Monoclinic BeZn3Te2S2 from first principles

BeZn3Te2S2 was derived from BeZn3Te4 (I-42m) by replacing 50% of the Te by S in an ordered pattern.

How was it computed?
We optimised the atoms and lattice with plane-wave r2SCAN in our DFT code, keeping the symmetry. We then ran the hybrid HSE06 (our DFT code) on the result. For comparison we relaxed it with PBEsol (our DFT code).

Computing times, on virtual CPUs of a shared AMD EPYC server
Method | k-points | One run
r2SCAN (our DFT code) | 6×6×6 | 1.8 min on 1 CPU
PBEsol (our DFT code) | 6×6×6 | 84 s on 1 CPU
r2SCAN+D3(BJ) (our DFT code) | 6×6×6 | 82 s on 1 CPU
TASK (GPAW) | 6×6×6 | not given
MN15 (VASP) | 3×3×3 | not given
HSE06 (our DFT code) | 3×3×3 | 71 s on 1 CPU
HSE06+BSE (VASP) | 6×6×6 | not given
One run is the wall time to compute the 8-atom cell from scratch, at fixed geometry with those k-points, plus any analysis of its bands, orbitals and charges, which differs between methods. The time of a method with +BSE in its name includes its semilocal bands and screening, but not the run whose gap it borrows.

Spin-orbit coupling is left out of the properties listed below, though the crystal holds Te. The formation energy's elemental references include the S8 molecule.

Where are the atoms?
The crystal is monoclinic (C2). Its primitive cell in POSCAR format:
BeZn3Te2S2
1.0
2.8235 -2.7612 5.5751
-2.8235 2.8568 5.6232
-2.8235 -2.8568 -5.6232
Be Zn S Te
1 3 2 2
Direct
0.5 0.5463 0.0463
0 0.9597 0.9597
0.2087 0.7447 0.454
0.7913 0.2453 0.536
0.1489 0.6187 0.0024
0.8511 0.8535 0.4698
0.3845 0.3859 0.5303
0.6155 0.1458 0.0014

What is known of its stability?
At 0 K, r2SCAN finds no imaginary vibration at the zone centre. Its r2SCAN energy of mixing from BeZn3Te4 and BeZn3S4 in the I-42m structure is +45 meV/atom.

What does the calculation predict?
Property | r2SCAN | HSE06 | PBEsol
Band gap (eV) | 2.50 | 2.98 | 1.95
Formation energy (eV/atom) | −0.746 | n/a | −0.599
Volume per atom (Å³) | 22.20 | n/a | 21.69
Mean static permittivity | 9.6 | n/a | 10.3

In r2SCAN the gap is direct; the valence edge is mainly Te p and S p. MN15 typically makes a semiconductor's gap 1.1 eV too wide. The hybrid MN15 in the program VASP disagrees on the band gap, giving 4.20 eV. Excitons were added by the Bethe-Salpeter equation (HSE06+BSE, in VASP), on r2SCAN bands moved rigidly to the gap of HSE06. The equation's k-mesh and limited bands can put its refractive index 5% off, or 10% near the absorption edge. HSE06's gap is often 1 to 3 eV too narrow in a wide-gap crystal, and about 1 eV in a thin film, which puts the excitons too low by as much, and an index up to 15% too high. In HSE06+BSE, the mean refractive index at 589 nm is 2.93.